Relaxed structures: CdHgSTe

Films of CdHgSTe with (11-20) faces were cut to different thicknesses. Each has the bulk's composition, and bare surfaces. Indices refer to the conventional cell of the ordered crystal (R3m). The in-plane lattice was held at the bulk's, and all atoms relaxed.

The (11-20) surface of CdHgSTe (R3m), 8.7 Å film, relaxed in PBEsol (VASP):
16
Lattice="7.5915 0 0 -2.521 7.1456 0 0 0 19.5621" pbc="T T F"
Te 1.202 4.454 6.032
S 6.243 1.015 6.558
Cd 1.601 6.982 7.047
Hg -1.068 3.453 7.22
Cd 2.574 3.718 8.34
Hg 4.921 7.039 8.423
S 4.931 4.525 8.817
Te 2.413 0.969 8.867
S 6.192 0.952 10.745
Te 1.152 4.542 10.695
Hg 6.182 3.466 11.139
Cd 3.834 0.145 11.222
Hg -2.328 7.026 12.342
Cd 2.862 3.409 12.515
S 4.983 4.588 13.004
Te 2.463 0.881 13.53
